Relaxed structures: Na2S3

In Na2S3, a fraction x of the Na atoms was replaced by Li. Every composition used one cell of 10 atoms with 4 of these sites, and the atoms and the lattice relaxed.

Na2S3 (Cmc21), relaxed in PBEsol (GPAW):
{"group": "Cmc2_1", "cell": {"a": 6.822, "b": 9.013, "c": 6.675}, "sites": [["Na", "4a", 0, 0.1066, 0.3767], ["Na", "4a", 0, 0.4166, 0.155], ["S", "4a", 0, 0.2005, 0.8125], ["S", "8b", 0.2435, 0.1554, 0.9974]]}
